TiVB2 (C2/m)

This crystal was derived from VB (Cmcm) by making a 2 + 2 superlattice of V and Ti (001) planes.

How was it computed?
Structure relaxed by r2SCAN in the program VASP. Also run on that structure: RPA@r2SCAN (VASP). Relaxed separately: the machine-learned potential PET-OMAD-S.

Computing times, on virtual CPUs of a shared Intel Xeon server
Method | k-points | One run
r2SCAN (VASP) | 13×13×7 | not given
r2SCAN (GPAW) | 13×13×7 | 7.1 min on 8 CPUs
RPA@r2SCAN (VASP) | n/a | not given
PET-OMAD-S | n/a | under 1 s on 1 CPU
One run is the wall time to compute the 8-atom cell from scratch, at fixed geometry with those k-points, plus any analysis of its bands, orbitals and charges, which differs between methods. The RPA's time for a cell covers about twenty starts of its program, on the primitive cell and several k-meshes, which count as one run.

The RPA's numerical error is about 5 meV per atom in a crystal with a clear gap and 15 in one without, or at times three times that, so it doesn't resolve smaller differences. The density of states is a broadened average over interpolated bands, and can be 20% or more from the value at the Fermi level itself.

What does the calculation predict?
Property | r2SCAN | RPA@r2SCAN | PET-OMAD-S
Formation energy (eV/atom) | −0.876 | −0.829 | −0.892
Volume per atom (Å³) | 9.76 | n/a | 9.57
Bulk modulus (GPa) | n/a | n/a | 218
Density of states within 0.4 eV of E_F (states/eV per atom) | 0.44 | n/a | n/a

It has no band gap in r2SCAN, and the states at the Fermi level are mainly V d and Ti d.

What is known of its stability?
At 0 K, PET-OMAD-S finds no imaginary vibration in a supercell of 32 atoms.

Where are the atoms?
The crystal is monoclinic (C2/m). Its primitive cell in extended XYZ format, in Å:
8
Lattice="1.1132 -2.943 0 -4.4231 0.009 0.0008 0.0012 0.0004 -6.0008" pbc="T T T"
B -3.407 -1.289 -5.274
B -3.399 -1.286 -2.228
B 0.099 -1.645 -3.726
B 0.09 -1.648 -0.772
Ti -1.146 -0.434 -5.272
Ti -2.162 -2.5 -3.729
V -1.118 -0.423 -2.238
V -2.191 -2.511 -0.762